Relaxed structures: Cd2AsBr

Films of Cd2AsBr with (11-20) faces were cut to different thicknesses. Each has the bulk's composition, and bare surfaces. Indices refer to the conventional cell of the ordered crystal (P3m1). The in-plane lattice was held at the bulk's, and all atoms relaxed.

Cd2AsBr (P3m1), relaxed in PBEsol (GPAW):
{"group": "P3m1", "cell": {"a": 4.431, "c": 7.13}, "sites": [["As", "1b", "1/3", "2/3", 0.596], ["Br", "1a", 0, 0, 0.1306], ["Cd", "1a", 0, 0, 0.5703], ["Cd", "1b", "1/3", "2/3", 0.9513]]}

The (11-20) surface of Cd2AsBr (P3m1), 4.4 Å film, relaxed in PBEsol (GPAW):
8
Lattice="7.1299 0 0 0 7.6748 0 0 0 15.222" pbc="T T F"
As 2.823 1.475 5.967
Cd 0.49 1.583 6.865
Br 6.044 3.761 7.003
Cd 3.133 3.414 7.593
Cd 3.133 7.251 7.629
Br 6.044 7.598 8.219
Cd 0.49 5.42 8.357
As 2.823 5.313 9.255

The (11-20) surface of Cd2AsBr (P3m1), 6.7 Å film, relaxed in PBEsol (GPAW):
12
Lattice="7.1299 0 0 0 7.6748 0 0 0 17.444" pbc="T T F"
As 2.831 1.059 6.19
Cd 0.48 1.612 6.847
Br 6.085 3.78 6.766
Cd 3.147 3.421 7.075
Br 6.158 0.031 8.722
Cd 3.047 0.402 8.722
Cd 0.324 5.163 8.722
As 2.854 5.358 8.722
Cd 3.147 3.421 10.369
Cd 0.48 1.612 10.598
Br 6.085 3.78 10.678
As 2.831 1.059 11.254

The (11-20) surface of Cd2AsBr (P3m1), 8.9 Å film, relaxed in PBEsol (GPAW):
16
Lattice="7.1299 0 0 0 7.6748 0 0 0 19.6661" pbc="T T F"
As 2.798 1.248 5.981
Cd 0.491 1.581 6.898
Br 6.054 3.744 7.057
Cd 3.113 3.364 7.36
Cd 3.084 0.108 8.302
Br 6.17 7.671 8.659
Cd 0.377 5.162 8.814
As 2.892 5.263 9.034
As 2.892 1.426 10.632
Cd 0.377 1.325 10.852
Br 6.17 3.833 11.007
Cd 3.084 3.945 11.364
Cd 3.113 7.201 12.306
Br 6.054 7.581 12.609
Cd 0.491 5.419 12.768
As 2.798 5.085 13.685
